Crystal record: YCu2Ga2 (I4/mmm)

YCu2Ga2 was built from YZn2Ga2 (I4/mmm) by replacing Zn by Cu.

PBEsol: plane-wave DFT, gave the structure
HSE06: hybrid DFT, relaxed for itself

Computing times, on virtual CPUs of a shared AMD EPYC server
Method | k-points | One run
PBEsol | 10×10×10 | 26 s on 1 CPU
r2SCAN | 10×10×10 | 65 s on 2 CPUs
HSE06 | 8×8×8 | 42 s on 6 CPUs
One run is the wall time to compute the 5-atom cell from scratch, at fixed geometry with those k-points, plus any analysis of its bands, orbitals and charges, which differs between methods.

The plasma energy is the unscreened one, from the bands' slopes on the Fermi surface, which was sampled on a fine grid of its own, and not on the k-mesh. It is not the plasmon's energy, which is shifted by transitions between bands. Among metals that have been measured, Drude fits to optical data mostly come within 10% of such values for simple and noble metals. They are up to about 40% lower for transition metals and their compounds, and lower still for strongly correlated ones. The mean over directions is a root mean square. The resistivity is only the part that phonons cause in a perfect, ordered crystal, by the Boltzmann equation with harmonic phonons and no thermal expansion. In tests, half of 74 compounds measured 1.1 to 2 times r2SCAN's value, or 1.2 to 2.1 times PBEsol's, in part from their defects. A quarter measured more, carbides often several times as much, and a few about a third less than was computed. The mean over directions is the inverse of the mean conductivity, and is near a polycrystal's value. HSE06 tends to make a metal's bands too wide and its moments too large, so a GGA is often nearer to measurement.

The crystal is tetragonal (I4/mmm). Its primitive cell in POSCAR format:
YCu2Ga2
1.0
-4.0068 0 0
0 4.0068 0
2.0034 -2.0034 -5.1412
Cu Ga Y
2 2 1
Direct
0.6142 0.6142 0.2284
0.3858 0.3858 0.7716
0.75 0.25 0.5
0.25 0.75 0.5
0 0 0

At 0 K, PBEsol finds no imaginary vibration in a supercell of 320 atoms.

Property | PBEsol | HSE06
Formation energy (eV/atom) | −0.441 | −0.449
Volume per atom (Å³) | 16.51 | 17.21
Resistivity from phonons at 300 K (mean over directions), in μΩ cm | 13.2 | n/a
Drude plasma energy (mean over directions), in eV | 6.25 | n/a

It has no band gap in PBEsol. It has none in HSE06 either.